FeRuCo6Si8 (R3)

FeRuCo6Si8 was derived from FeCo3Si4 (R3; itself made from CoSi by substitution) by replacing 50% of the Fe by Mn in an ordered pattern, then replacing Mn by Ru.

The geometry is from PBEsol (VASP, 500 eV cutoff) under symmetry constraints. Values from the machine-learned potential SevenNet-l3i5 follow a separate relaxation.

Computing times, on virtual CPUs of a shared server
Method | k-points | One run
PBEsol (VASP) | 6×6×6 | 2.9 min on 16 CPUs
SevenNet-l3i5 | n/a | 1.6 s on 1 CPU
One run is the wall time to compute the 16-atom cell from scratch, at fixed geometry with those k-points, plus any analysis of its bands, orbitals and charges, which differs between methods.

The density of states is a broadened average over interpolated bands, and can be 20% or more from the value at the Fermi level itself. The orbitals' densities at the program's own Fermi level add up to more than the PBEsol density of states. Two such values in three are over 10% too low, and some by half. The spins were started parallel, and another order may lie lower.

The crystal is trigonal (R3). Its primitive cell in POSCAR format:
FeRuCo6Si8
1.0
0 -3.6221 -5.1296
3.1368 -1.811 5.1296
-3.1368 -1.811 5.1296
Si Ru Fe Co
8 1 1 6
Direct
0.9218 0.0782 0.0782
0.4183 0.5817 0.5817
0.9252 0.2615 0.5808
0.4139 0.768 0.069
0.4192 0.0748 0.2615
0.931 0.5861 0.768
0.7385 0.5808 0.0748
0.232 0.069 0.5861
0.5703 0.4297 0.4297
0.071 0.929 0.929
0.5759 0.2125 0.9354
0.0775 0.7164 0.4303
0.0646 0.4241 0.2125
0.5697 0.9225 0.7164
0.7875 0.9354 0.4241
0.2836 0.4303 0.9225

Formation energy (eV/atom): PBEsol gives −0.693, SevenNet-l3i5 gives −0.595
Spin moment per atom (μB): PBEsol gives 0.10
Volume per atom (Å³): PBEsol gives 10.93, SevenNet-l3i5 gives 11.23
Bulk modulus (GPa): SevenNet-l3i5 gives 200
Density of states within 0.4 eV of E_F (states/eV per atom): PBEsol gives 0.54

It has no band gap in PBEsol, and the states at the Fermi level are mainly Co d.

At 0 K, SevenNet-l3i5 finds no imaginary vibration at the zone centre.